Relaxed structures: UNi4In

In UNi4In, one In atom in 4 was replaced by Ge, Cd or Pb. All runs used one cell of 24 atoms, in which the atoms and the lattice relaxed.

UNi4In (F-43m), spin-polarized, relaxed in PBEsol:
{"group": "F-43m", "cell": {"a": 6.922}, "sites": [["In", "4d", 0.25, 0.25, 0.75], ["Ni", "16e", 0.1243, 0.1243, 0.3757], ["U", "4a", 0, 0, 0]]}

Ge substituting for In in UNi4In (F-43m), 1 in 4, spin-polarized, relaxed in PBEsol:
{"group": "P-43m", "cell": {"a": 6.897}, "sites": [["Ge", "1b", 0.5, 0.5, 0.5], ["In", "3d", 0, 0, 0.5], ["Ni", "4e", 0.1253, 0.1253, 0.1253], ["Ni", "12i", 0.125, 0.3736, 0.3736], ["U", "4e", 0.2584, 0.2584, 0.7416]]}

Cd substituting for In in UNi4In (F-43m), 1 in 4, spin-polarized, relaxed in PBEsol:
{"group": "P-43m", "cell": {"a": 6.913}, "sites": [["Cd", "1b", 0.5, 0.5, 0.5], ["In", "3d", 0, 0, 0.5], ["Ni", "4e", 0.1255, 0.1255, 0.1255], ["Ni", "12i", 0.1258, 0.3742, 0.3742], ["U", "4e", 0.2521, 0.2521, 0.7479]]}

Pb substituting for In in UNi4In (F-43m), 1 in 4, spin-polarized, relaxed in PBEsol:
{"group": "P-43m", "cell": {"a": 6.946}, "sites": [["In", "3d", 0, 0, 0.5], ["Ni", "4e", 0.1254, 0.1254, 0.1254], ["Ni", "12i", 0.1221, 0.3726, 0.3726], ["Pb", "1b", 0.5, 0.5, 0.5], ["U", "4e", 0.2487, 0.2487, 0.7513]]}
